Computed properties of SiGe3Sb4O2 (P1)

SiGe3Sb4O2 was derived from Si2N2O (Cmc21) by replacing 75% of the Si by Ge in an ordered pattern, then replacing N by Sb.

We optimised the atoms and lattice with plane-wave PBEsol in VASP. We then ran the hybrid HSE06@PBE (GPAW) on the result. For comparison we relaxed it with the machine-learned potential MACE-MPA-0.

Computing times, on virtual CPUs of a shared server
Method | k-points | One run
PBEsol (VASP) | 4×4×4 | not given
r2SCAN (VASP) | 4×4×4 | not given
HSE06@PBE (GPAW) | 2×3×3 | 3.5 min on 4 CPUs
MACE-MPA-0 | n/a | under 1 s on 1 CPU
One run is the wall time to compute the 10-atom cell from scratch, at fixed geometry with those k-points, plus any analysis of its bands, orbitals and charges, which differs between methods.

An atom moved by 1.3 Å as the cell relaxed, so its bonds may not be those that it was built with. The HSE06@PBE k-mesh misses a band edge, which was reached by a step of 0.39 eV along the PBEsol bands. In PBEsol, the conduction edge lies off the points of symmetry and was only roughly located, which at times puts the electron mass 10% or more off.

Property | Method and value
Band gap (eV) | PBEsol gives 0.43, HSE06@PBE gives 0.91
Formation energy (eV/atom) | PBEsol gives −0.346, MACE-MPA-0 gives −0.378
Volume per atom (Å³) | PBEsol gives 24.59, MACE-MPA-0 gives 25.52
Bulk modulus (GPa) | MACE-MPA-0 gives 25
Harmonic-mean electron mass (m_e) | PBEsol gives 0.229
Harmonic-mean hole mass (m_e) | PBEsol gives 0.28

In PBEsol the gap is indirect.

At 0 K, MACE-MPA-0 finds a vibration that is very soft or unstable.

The crystal is triclinic (P1). Its primitive cell in extended XYZ format, in Å:
10
Lattice="0.0281 0.0088 6.6131 5.2322 -3.0158 0.021 5.7129 3.8143 0.0314" pbc="T T T"
Sb 6.482 -1.184 4.413
Sb 4.382 2.096 1.115
Sb 7.162 2.871 1.146
Sb 3.798 -2.132 4.307
O 4.818 -1.203 1.129
O 6.151 1.952 4.468
Ge 6.647 -1.26 1.617
Ge 4.36 2.005 4.904
Ge 1.687 -0.716 5.081
Si 9.366 1.603 1.745